InGaAl2P2Sb2 (Cm)

InGaAl2P2Sb2 was built from GaAlPSb (Cm; itself made from AlSb by substitution) by replacing 50% of the Ga by In in an ordered pattern.

How was it computed?
The geometry is from r2SCAN (VASP, 450 eV cutoff) under symmetry constraints. Single-point runs followed with the hybrid HSE06@PBE (GPAW). Values from PBEsol (VASP) follow a separate relaxation.

Computing times, on virtual CPUs of a shared Intel Xeon server
Method | k-points | One run
r2SCAN (VASP) | 6×4×6 | not given
PBEsol (VASP) | 6×4×6 | not given
r2SCAN+SOC (VASP) | 6×4×6 | not given
HSE06@PBE (GPAW) | 3×2×3 | 2.6 min on 2 CPUs
One run is the wall time to compute the 8-atom cell from scratch, at fixed geometry with those k-points, plus any analysis of its bands, orbitals and charges, which differs between methods.

Spin-orbit coupling is left out of the properties listed below, though the crystal holds Sb. The formation energy's elemental references include orthorhombic P.

What does the calculation predict?
Band gap (eV): r2SCAN gives 0.34, HSE06@PBE gives 0.62, PBEsol gives 0.06
Formation energy (eV/atom): r2SCAN gives −0.307, PBEsol gives −0.173
Volume per atom (Å³): r2SCAN gives 25.82, PBEsol gives 25.56
Harmonic-mean electron mass (m_e): r2SCAN gives 0.223
Harmonic-mean hole mass (m_e): r2SCAN gives 0.24

In r2SCAN the valence edge is mainly Sb p.

What is known of its stability?
At 0 K, r2SCAN finds no imaginary vibration at the zone centre. Its r2SCAN energy of mixing from GaAlPSb and InAlPSb in the Cm structure is +26 meV/atom.

Where are the atoms?
{"space_group": "Cm (No. 8)", "abc_angstrom": [15.461, 4.16, 7.235], "angles": [90, 117.4, 90], "sites": [["Al", "2a", 0.4861, 0, 0.1291], ["Al", "2a", 0.7477, 0, 0.068], ["P", "2a", 0.3087, 0, 0.9894], ["P", "2a", 0.5681, 0, 0.9057], ["In", "2a", 0.2499, 0, 0.6002], ["Ga", "2a", 0.0136, 0, 0.6995], ["Sb", "2a", 0.0508, 0, 0.3777], ["Sb", "2a", 0.8248, 0, 0.4802]]}